BeZnPb2As4 (Ama2)

BeZnPb2As4 was built from BeZnSn2As4 (I-42m) by replacing Sn by Pb, then rearranging the Zn and Pb atoms into a pattern of space group Ama2.

The geometry is from r2SCAN (VASP, 450 eV cutoff) under symmetry constraints. Values from PBEsol (VASP) and the machine-learned potential PET-MAD-S 1.6 follow a separate relaxation.

Computing times, on virtual CPUs of a shared Intel Xeon server
Method | k-points | One run
r2SCAN (VASP) | 5×5×4 | not given
r2SCAN (GPAW) | 5×5×4 | 24 min on 8 CPUs
PBEsol (VASP) | 5×5×4 | not given
MS1 (VASP) | 5×5×4 | not given
HSE06 (VASP) | 6×6×4 | not given
PET-MAD-S 1.6 | n/a | under 1 s on 1 CPU
One run is the wall time to compute the 16-atom cell from scratch, at fixed geometry with those k-points, plus any analysis of its bands, orbitals and charges, which differs between methods. HSE06 (VASP) takes its exact exchange from every second k-point along each axis.

The crystal is orthorhombic, Ama2 (No. 40), with a = 8.227 Å, b = 8.245 Å, c = 11.778 Å. Its sites are Be 4b (3/4, 0.236, 0.2505); Pb 4b (1/4, 0.233, 0.2487), 4a (0, 0, 0.4918); As 4b (3/4, 0.037, 0.1197), 4b (1/4, 0.031, 0.6411), 8c (0.033, 0.225, 0.8692); Zn 4a (0, 0, 0.0098). Be has 4 As at 2.25 to 2.31 Å; Zn has 4 As at 2.45 to 2.50 Å.

At 0 K, PET-MAD-S 1.6 finds no imaginary vibration at the zone centre. In r2SCAN another ordering, of space group C2, lies 20 meV/atom lower.

Method | Formation energy (eV/atom) | Volume per atom (Å³) | Bulk modulus (GPa)
r2SCAN | −0.099 | 24.97 | n/a
PBEsol | 0.029 | 24.59 | n/a
PET-MAD-S 1.6 | −0.102 | 25.02 | 56

It has no band gap in r2SCAN. It has none in HSE06 either.